Trigonal CeZrS4 from first principles

The starting structure is that of CeO2 (Fm-3m), with O replaced by S and half of the Ce replaced by Zr in one ordered arrangement.

We optimised the atoms and lattice with plane-wave PBEsol, keeping the symmetry. We then ran the hybrid HSE03 on the result. For comparison we relaxed it with the machine-learned potential MACE-MPA-0 and r2SCAN+rVV10.

Computing times, on virtual CPUs of a shared Intel Xeon (Granite Rapids) server
Method | k-points | One run
PBEsol | 9×9×9 | 49 s on 1 CPU
r2SCAN+rVV10 | 9×9×9 | 2 min on 1 CPU
HSE03 | 5×5×5 | 75 s on 4 CPUs
MACE-MPA-0 | n/a | under 1 s on 1 CPU
One run is the wall time to compute the 6-atom cell from scratch, at fixed geometry with those k-points, plus any analysis of its bands, orbitals and charges, which differs between methods.

The HSE03 k-mesh misses a band edge, which was reached by a step of 0.16 eV along the PBEsol bands. The formation energy's elemental references include the S8 molecule. In r2SCAN+rVV10, the valence edge lies off the points of symmetry and was only roughly located, which at times puts the hole mass 10% or more off.

The crystal is trigonal (R-3m). Its primitive cell in extended XYZ format, in Å:
6
Lattice="-2.3007 3.9849 0 2.3007 3.9849 0 -2.3007 -1.3283 -6.8496" pbc="T T T"
S -2.301 1.328 -5.971
S 0 2.657 -4.021
S -2.301 3.985 -2.828
S 0 5.313 -0.878
Zr -2.301 1.328 -3.425
Ce 0 0 0

Ce has 8 S at 2.80 to 2.83 Å; Zr has 8 S at 2.55 to 2.72 Å.

Property | PBEsol | HSE03 | MACE-MPA-0 | r2SCAN+rVV10
Band gap (eV) | 0.20 | 0.74 | n/a | 0.35
Formation energy (eV/atom) | −1.611 | n/a | −1.531 | −1.873
Volume per atom (Å³) | 20.93 | n/a | 21.88 | 21.59
Bulk modulus (GPa) | 91 | n/a | 83 | 95
Harmonic-mean electron mass (m_e) | n/a | n/a | n/a | 3.316
Harmonic-mean hole mass (m_e) | n/a | n/a | n/a | 0.84
Shear modulus (GPa) | 26 | n/a | 19 | 27
Debye temperature from elasticity (K) | 286 | n/a | 248 | 290

At 0 K, MACE-MPA-0 finds no imaginary vibration in a supercell of 48 atoms.